Relaxed structures: SbPbF7

In SbPbF7, every Sb atom was replaced by P or Bi. Each began in the structure of SbPbF7, and the atoms and the lattice relaxed within its symmetry.

PPbF7 (P-1), relaxed in rVV10:
{"group": "P-1", "cell": {"a": 4.616, "b": 7.163, "c": 7.341, "alpha": 106.06, "beta": 101.31, "gamma": 90.81}, "sites": [["F", "2i", 0.0905, 0.0653, 0.8384], ["F", "2i", 0.1435, 0.1828, 0.5782], ["F", "2i", 0.2105, 0.3938, 0.8904], ["F", "2i", 0.2804, 0.586, 0.5873], ["F", "2i", 0.3837, 0.6856, 0.2567], ["F", "2i", 0.4391, 0.7977, 0.9962], ["F", "2i", 0.4902, 0.9862, 0.6915], ["P", "2i", 0.3535, 0.1892, 0.7898], ["Pb", "2i", 0.1782, 0.3399, 0.2896]]}

BiPbF7 (P-1), relaxed in rVV10:
{"group": "P-1", "cell": {"a": 4.823, "b": 7.329, "c": 8.579, "alpha": 70.71, "beta": 87.41, "gamma": 89.39}, "sites": [["Bi", "2i", 0.2652, 0.2167, 0.2213], ["F", "2i", 0.0566, 0.9261, 0.8356], ["F", "2i", 0.1016, 0.4898, 0.1432], ["F", "2i", 0.1071, 0.1853, 0.4563], ["F", "2i", 0.2624, 0.5771, 0.4163], ["F", "2i", 0.3843, 0.6642, 0.7217], ["F", "2i", 0.4262, 0.256, 0.9863], ["F", "2i", 0.4411, 0.9492, 0.3168], ["Pb", "2i", 0.2351, 0.34, 0.677]]}
